Relaxed structures: InSe

The amount of Pd in InSe was varied, by putting it in place of one Se atom (site 1 of 2) in cells of 28, 16 and 8 atoms. In each cell the atoms and the lattice relaxed.

InSe (R3m), relaxed in rev-vdW-DF2 (CP2K):
{"group": "R3m", "cell": {"a": 4.08, "c": 25.308}, "sites": [["In", "3a", 0, 0, 0.11], ["In", "3a", 0, 0, 0.9985], ["Se", "3a", 0, 0, 0.2806], ["Se", "3a", 0, 0, 0.4946]]}

Pd substituting for Se (site 1 of 2) in InSe (R3m), 7.14% Pd, relaxed in r2SCAN+rVV10 (our DFT code):
{"group": "R3", "cell": {"a": 10.569, "c": 24.378}, "sites": [["In", "3a", 0, 0, 0.4645], ["In", "3a", 0, 0, 0.5771], ["In", "9b", 0.0431, 0.8352, 0.2447], ["In", "9b", 0.0484, 0.8166, 0.1288], ["In", "9b", 0.1433, 0.423, 0.4571], ["In", "9b", 0.1435, 0.4228, 0.5708], ["Pd", "3a", 0, 0, 0.316], ["Se", "3a", 0, 0, 0.071], ["Se", "9b", 0.0534, 0.8085, 0.7417], ["Se", "9b", 0.0535, 0.8113, 0.9542], ["Se", "9b", 0.1411, 0.4232, 0.292], ["Se", "9b", 0.1537, 0.4356, 0.0729]]}

Pd substituting for Se (site 1 of 2) in InSe (R3m), 7.14% Pd, relaxed in rVV10 (our DFT code):
{"group": "R3", "cell": {"a": 10.828, "c": 24.438}, "sites": [["In", "3a", 0, 0, 0.7074], ["In", "3a", 0, 0, 0.8216], ["In", "9b", 0.0535, 0.2432, 0.3808], ["In", "9b", 0.0536, 0.2432, 0.4964], ["In", "9b", 0.1487, 0.7146, 0.8244], ["In", "9b", 0.1668, 0.7097, 0.7066], ["Pd", "3a", 0, 0, 0.9686], ["Se", "3a", 0, 0, 0.2158], ["Se", "9b", 0.0502, 0.2429, 0.659], ["Se", "9b", 0.0509, 0.2303, 0.8809], ["Se", "9b", 0.1421, 0.7201, 0.2126], ["Se", "9b", 0.145, 0.7194, 0.9965]]}

Pd substituting for Se (site 1 of 2) in InSe (R3m), 7.14% Pd, relaxed in BEEF-vdW (VASP):
{"group": "R3", "cell": {"a": 10.866, "c": 25.945}, "sites": [["In", "3a", 0, 0, 0.1784], ["In", "3a", 0, 0, 0.2877], ["In", "9b", 0.0436, 0.8278, 0.9544], ["In", "9b", 0.0472, 0.8137, 0.8433], ["In", "9b", 0.1437, 0.4263, 0.1755], ["In", "9b", 0.1439, 0.4251, 0.2853], ["Pd", "3a", 0, 0, 0.0173], ["Se", "3a", 0, 0, 0.7904], ["Se", "9b", 0.0506, 0.8098, 0.4606], ["Se", "9b", 0.0525, 0.81, 0.6665], ["Se", "9b", 0.1424, 0.4244, 0.0017], ["Se", "9b", 0.1474, 0.4318, 0.793]]}

Pd substituting for Se (site 1 of 2) in InSe (R3m), 7.14% Pd, relaxed in rev-vdW-DF2 (CP2K):
{"group": "R3", "cell": {"a": 10.735, "c": 24.507}, "sites": [["In", "3a", 0, 0, 0.7083], ["In", "3a", 0, 0, 0.8216], ["In", "9b", 0.0538, 0.2432, 0.4959], ["In", "9b", 0.0538, 0.2436, 0.3813], ["In", "9b", 0.1483, 0.7145, 0.8237], ["In", "9b", 0.1673, 0.7094, 0.707], ["Pd", "3a", 0, 0, 0.9691], ["Se", "3a", 0, 0, 0.2148], ["Se", "9b", 0.0506, 0.243, 0.6592], ["Se", "9b", 0.0512, 0.2305, 0.8808], ["Se", "9b", 0.142, 0.7202, 0.2125], ["Se", "9b", 0.1453, 0.7197, 0.9966]]}

Pd substituting for Se (site 1 of 2) in InSe (R3m), 12.5% Pd, relaxed in r2SCAN+rVV10 (our DFT code):
{"group": "R3m", "cell": {"a": 7.955, "c": 23.974}, "sites": [["In", "3a", 0, 0, 0.0044], ["In", "3a", 0, 0, 0.8907], ["In", "9b", 0.1699, 0.3399, 0.2206], ["In", "9b", 0.1844, 0.3688, 0.3382], ["Pd", "3a", 0, 0, 0.7424], ["Se", "3a", 0, 0, 0.4976], ["Se", "9b", 0.007, 0.5035, 0.4996], ["Se", "9b", 0.1693, 0.3386, 0.0518]]}

Pd substituting for Se (site 1 of 2) in InSe (R3m), 12.5% Pd, relaxed in rVV10 (our DFT code):
{"group": "R3m", "cell": {"a": 8.165, "c": 24.052}, "sites": [["In", "3a", 0, 0, 0.4942], ["In", "3a", 0, 0, 0.6098], ["In", "9b", 0.0055, 0.5028, 0.6137], ["In", "9b", 0.0348, 0.5174, 0.4941], ["Pd", "3a", 0, 0, 0.7562], ["Se", "3a", 0, 0, 0.0035], ["Se", "9b", 0.0053, 0.5026, 0.7804], ["Se", "9b", 0.1707, 0.3414, 0.3354]]}

Pd substituting for Se (site 1 of 2) in InSe (R3m), 12.5% Pd, relaxed in BEEF-vdW (VASP):
{"group": "R3m", "cell": {"a": 8.193, "c": 24.96}, "sites": [["In", "3a", 0, 0, 0.3912], ["In", "3a", 0, 0, 0.5039], ["In", "9b", 0.1694, 0.3388, 0.721], ["In", "9b", 0.1808, 0.3617, 0.8369], ["Pd", "3a", 0, 0, 0.2362], ["Se", "3a", 0, 0, 0.0004], ["Se", "9b", 0.0058, 0.5029, 0.0028], ["Se", "9b", 0.1686, 0.3371, 0.5506]]}

Pd substituting for Se (site 1 of 2) in InSe (R3m), 12.5% Pd, relaxed in rev-vdW-DF2 (CP2K):
{"group": "R3m", "cell": {"a": 8.092, "c": 24.05}, "sites": [["In", "3a", 0, 0, 0.3904], ["In", "3a", 0, 0, 0.5053], ["In", "9b", 0.1694, 0.3388, 0.72], ["In", "9b", 0.1845, 0.3691, 0.839], ["Pd", "3a", 0, 0, 0.2437], ["Se", "3a", 0, 0, 0.9967], ["Se", "9b", 0.0084, 0.5042, 0.9977], ["Se", "9b", 0.1693, 0.3386, 0.5532]]}

Pd substituting for Se (site 1 of 2) in InSe (R3m), 25% Pd, relaxed in r2SCAN+rVV10 (our DFT code):
8
Lattice="-3.9535 0 0 -1.9767 -3.4238 0 1.9767 -1.1413 15.8492" pbc="T T T"
In -1.977 -3.424 0.371
Pd -3.953 -2.283 1.819
Se -1.977 -1.141 3.586
In -3.953 -2.283 4.985
In -3.953 -2.283 7.78
Se -1.977 -1.141 9.061
Se -1.977 -3.424 12.071
In -1.977 -1.141 13.409

Pd substituting for Se (site 1 of 2) in InSe (R3m), 25% Pd, relaxed in rVV10 (our DFT code):
8
Lattice="-4.0763 0 0 -2.0381 -3.5302 0 2.0381 -1.1767 15.8265" pbc="T T T"
In -2.038 -3.53 0.378
Pd -4.076 -2.353 1.793
Se -2.038 -1.177 3.573
In -4.076 -2.353 4.984
In -4.076 -2.353 7.839
Se -2.038 -1.177 9.123
Se -2.038 -3.53 11.985
In -2.038 -1.177 13.33

Pd substituting for Se (site 1 of 2) in InSe (R3m), 25% Pd, relaxed in BEEF-vdW (VASP):
8
Lattice="-4.0871 0 0 -2.0436 -3.5395 0 2.0436 -1.1798 16.5614" pbc="T T T"
In -2.044 -3.54 0.437
Pd -4.087 -2.36 1.873
Se -2.044 -1.18 3.785
In -4.087 -2.36 5.158
In -4.087 -2.36 8.032
Se -2.044 -1.18 9.312
Se -2.044 -3.54 12.772
In -2.044 -1.18 14.098

Pd substituting for Se (site 1 of 2) in InSe (R3m), 25% Pd, relaxed in rev-vdW-DF2 (CP2K):
8
Lattice="-4.0383 0 0 -2.0192 -3.4973 0 2.0192 -1.1658 15.8203" pbc="T T T"
In -2.019 -3.497 0.403
Pd -4.038 -2.332 1.836
Se -2.019 -1.166 3.523
In -4.038 -2.332 4.955
In -4.038 -2.332 7.796
Se -2.019 -1.166 9.096
Se -2.019 -3.497 12.011
In -2.019 -1.166 13.366
